Relaxed structures: LaYS3

In LaYS3, every Y atom was replaced by In, Lu or Bi. Each began in the structure of LaYS3, and the atoms and the lattice relaxed within its symmetry.

LaBiS3 (P3m1), held on the lattice of LaYS3, relaxed in PBE (VASP):
{"group": "P3m1", "cell": {"a": 4.521, "c": 7.105}, "sites": [["Bi", "1a", 0, 0, 0.7554], ["La", "1c", "2/3", "1/3", 0.2227], ["S", "1a", 0, 0, 0.3684], ["S", "1b", "1/3", "2/3", 0.0102], ["S", "1c", "2/3", "1/3", 0.6433]]}
